Relaxed structures: Cs3TbF6

In Cs3TbF6, every Tb atom was replaced by Sc or Y. Each began in the structure of Cs3TbF6, and the atoms and the lattice relaxed within its symmetry.

Cs3TbF6 (Fm-3m), spin-polarized, unstable to distortion according to a learned potential, relaxed in PBEsol:
{"group": "Fm-3m", "cell": {"a": 9.912}, "sites": [["Cs", "4a", 0, 0, 0], ["Cs", "8c", 0.25, 0.25, 0.25], ["F", "24e", 0, 0, 0.28], ["Tb", "4b", 0, 0, 0.5]]}

Cs3TbF6 (Fm-3m), spin-polarized, unstable to distortion according to a learned potential, relaxed in r2SCAN:
{"group": "Fm-3m", "cell": {"a": 9.973}, "sites": [["Cs", "4a", 0, 0, 0], ["Cs", "8c", 0.25, 0.25, 0.25], ["F", "24e", 0, 0, 0.2807], ["Tb", "4b", 0, 0, 0.5]]}

Cs3ScF6 (Fm-3m), unstable to distortion according to a learned potential, relaxed in PBEsol:
{"group": "Fm-3m", "cell": {"a": 9.571}, "sites": [["Cs", "4a", 0, 0, 0], ["Cs", "8c", 0.25, 0.25, 0.25], ["F", "24e", 0, 0, 0.2897], ["Sc", "4b", 0, 0, 0.5]]}

Cs3YF6 (Fm-3m), unstable to distortion according to a learned potential, relaxed in PBEsol:
{"group": "Fm-3m", "cell": {"a": 9.867}, "sites": [["Cs", "4a", 0, 0, 0], ["Cs", "8c", 0.25, 0.25, 0.25], ["F", "24e", 0, 0, 0.2815], ["Y", "4b", 0, 0, 0.5]]}

Cs3YF6 (Fm-3m), unstable to distortion according to a learned potential, relaxed in r2SCAN:
{"group": "Fm-3m", "cell": {"a": 9.928}, "sites": [["Cs", "4a", 0, 0, 0], ["Cs", "8c", 0.25, 0.25, 0.25], ["F", "24e", 0, 0, 0.2821], ["Y", "4b", 0, 0, 0.5]]}

Cs3ScF6 (Fm-3m), held on the lattice of Cs3TbF6, relaxed in PBEsol:
{"group": "Fm-3m", "cell": {"a": 9.912}, "sites": [["Cs", "4a", 0, 0, 0], ["Cs", "8c", 0.25, 0.25, 0.25], ["F", "24e", 0, 0, 0.2945], ["Sc", "4b", 0, 0, 0.5]]}

Cs3ScF6 (Fm-3m), held on the lattice of Cs3TbF6, relaxed in r2SCAN:
{"group": "Fm-3m", "cell": {"a": 9.974}, "sites": [["Cs", "4a", 0, 0, 0], ["Cs", "8c", 0.25, 0.25, 0.25], ["F", "24e", 0, 0, 0.2954], ["Sc", "4b", 0, 0, 0.5]]}
